Crystal record: CdBe3S2Se2 (P3m1)

CdBe3S2Se2 was modelled from CdZn3S2Se2 (P3m1; itself made from ZnS by substitution) by replacing Zn by Be.

The geometry is from PBE (GPAW, 550 eV cutoff) under symmetry constraints. Single-point runs followed with SCAN (GPAW). Values from the machine-learned potential PET-OMAD-S and PBEsol (VASP) follow a separate relaxation.

Computing times, on virtual CPUs of a shared server
Method | k-points | One run
PBE (GPAW) | 8×8×2 | 89 s on 2 CPUs
PBEsol (VASP) | 8×8×2 | not given
SCAN (GPAW) | 8×8×2 | 2.7 min on 2 CPUs
PET-OMAD-S | n/a | under 1 s on 1 CPU
One run is the wall time to compute the 8-atom cell from scratch, at fixed geometry with those k-points, plus any analysis of its bands, orbitals and charges, which differs between methods.

The formation energy's elemental references include the S8 molecule.

Property | Method and value
Band gap (eV) | PBE gives 2.25, SCAN gives 2.66, PBEsol gives 2.25
Formation energy (eV/atom) | PBE gives −0.765, PET-OMAD-S gives −0.781, PBEsol gives −0.767
Volume per atom (Å³) | PBE gives 18.57, PET-OMAD-S gives 17.96, PBEsol gives 17.97
Bulk modulus (GPa) | PET-OMAD-S gives 72
Harmonic-mean electron mass (m_e) | PBE gives 0.309
Harmonic-mean hole mass (m_e) | PBE gives 0.65, PBEsol gives 0.64

In PBE the gap is direct; the valence edge is mainly S p.

At 0 K, PET-OMAD-S finds no imaginary vibration in a supercell of 32 atoms.

The crystal is trigonal, P3m1 (No. 156), with a = 3.714 Å, c = 12.439 Å. Its sites are S 1b (1/3, 2/3, 0.6007), 1a (0, 0, 0.8206); Be 1c (2/3, 1/3, 0.2301), 1b (1/3, 2/3, 0.7683), 1a (0, 0, 0.9887); Se 1c (2/3, 1/3, 0.0503), 1a (0, 0, 0.2902); Cd 1a (0, 0, 0.5010). Cd has 3 S at 2.48 and 1 Se at 2.62 Å.